Relaxed structures: CdSnSb2

Films of CdSnSb2 with (11-20) faces were cut to different thicknesses. Each has the bulk's composition, and bare surfaces. Indices refer to the conventional cell of the ordered crystal (R3m). The in-plane lattice was held at the bulk's, and all atoms relaxed.

The (11-20) surface of CdSnSb2 (R3m), 4.6 Å film, relaxed in PBEsol:
8
Lattice="7.8871 0.0053 0 -2.7151 7.5334 0 0 0 15.313" pbc="T T F"
Sb 4.049 2.601 5.993
Sb -1.166 6.498 6.464
Sn 6.189 3.833 7.193
Cd 3.923 0.264 7.476
Cd 2.566 4.03 7.837
Sn 7.546 0.066 8.12
Sb 0.191 2.731 8.849
Sb 2.691 6.368 9.32

The (11-20) surface of CdSnSb2 (R3m), 6.9 Å film, relaxed in PBEsol:
12
Lattice="7.8871 0.0053 0 -2.7151 7.5334 0 0 0 17.6261" pbc="T T F"
Sb 3.871 2.864 6.139
Sb -1.419 6.585 6.371
Cd 3.794 0.244 7.048
Sn 6.188 3.926 7.207
Sb 0.355 2.7 8.813
Cd 3.196 3.527 8.813
Sb 2.61 6.313 8.813
Sn 5.239 7.341 8.813
Sn 6.188 3.926 10.419
Cd 3.794 0.244 10.578
Sb -1.419 6.585 11.255
Sb 3.871 2.864 11.487

The (11-20) surface of CdSnSb2 (R3m), 9.3 Å film, relaxed in PBEsol:
16
Lattice="7.8871 0.0053 0 -2.7151 7.5334 0 0 0 19.9391" pbc="T T F"
Sb 3.916 2.805 5.956
Sb -1.433 6.615 6.478
Sn 6.154 3.888 7.082
Cd 3.775 0.304 7.158
Cd 3.014 3.692 8.497
Sb 0.212 2.788 8.834
Sn 5.119 7.429 8.836
Sb 2.516 6.403 8.99
Sb 3.874 2.637 10.949
Sn 6.476 3.662 11.103
Sb -1.145 6.554 11.105
Cd 1.656 7.458 11.442
Cd 2.418 4.071 12.781
Sn 7.512 0.121 12.857
Sb -0.075 2.848 13.462
Sb 2.559 6.572 13.983
